Relaxed structures: Fe2AlB2

In Fe2AlB2, a fraction x of the Al atoms was replaced by Ga. Every composition used one cell of 10 atoms with 2 of these sites, and the atoms and the lattice relaxed.

Fe2AlB2 (started in Cmmm), spin-polarized, relaxed in OFR2 (VASP):
{"group": "P2/m", "cell": {"a": 2.894, "b": 2.832, "c": 5.67, "beta": 104.74}, "sites": [["Al", "1e", 0.5, 0.5, 0], ["B", "2n", 0.2946, 0.5, 0.5894], ["Fe", "2m", 0.1467, 0, 0.2931]]}

Fe2AlB2 (started in Cmmm), spin-polarized, relaxed in HSE06 (our DFT code):
{"group": "P2/m", "cell": {"a": 2.9, "b": 2.862, "c": 5.648, "beta": 104.87}, "sites": [["Al", "1e", 0.5, 0.5, 0], ["B", "2n", 0.2947, 0.5, 0.5893], ["Fe", "2m", 0.148, 0, 0.2961]]}

Fe4AlGaB4 (C2/m), spin-polarized, relaxed in HSE06 (our DFT code):
{"group": "C2/m", "cell": {"a": 5.819, "b": 5.751, "c": 5.665, "beta": 105.02}, "sites": [["Al", "2b", 0, 0.5, 0], ["B", "4i", 0.1022, 0.5, 0.4105], ["B", "4i", 0.1037, 0, 0.4142], ["Fe", "8j", 0.1761, 0.25, 0.7028], ["Ga", "2a", 0, 0, 0]]}

Fe2GaB2 (P2/m), spin-polarized, relaxed in r2SCAN (our DFT code) (doubtful: two programs disagree under PBEsol):
{"group": "P2/m", "cell": {"a": 2.912, "b": 2.884, "c": 5.632, "beta": 104.97}, "sites": [["B", "2n", 0.293, 0.5, 0.5861], ["Fe", "2m", 0.1476, 0, 0.295], ["Ga", "1e", 0.5, 0.5, 0]]}

Fe2GaB2 (P2/m), spin-polarized, relaxed in OFR2 (VASP):
{"group": "P2/m", "cell": {"a": 2.921, "b": 2.855, "c": 5.618, "beta": 105.05}, "sites": [["B", "2n", 0.2937, 0.5, 0.5875], ["Fe", "2m", 0.147, 0, 0.2936], ["Ga", "1e", 0.5, 0.5, 0]]}

Fe2GaB2 (P2/m), spin-polarized, relaxed in HSE06 (our DFT code):
{"group": "P2/m", "cell": {"a": 2.922, "b": 2.884, "c": 5.669, "beta": 104.88}, "sites": [["B", "2n", 0.2925, 0.5, 0.5852], ["Fe", "2m", 0.1486, 0, 0.2963], ["Ga", "1e", 0.5, 0.5, 0]]}
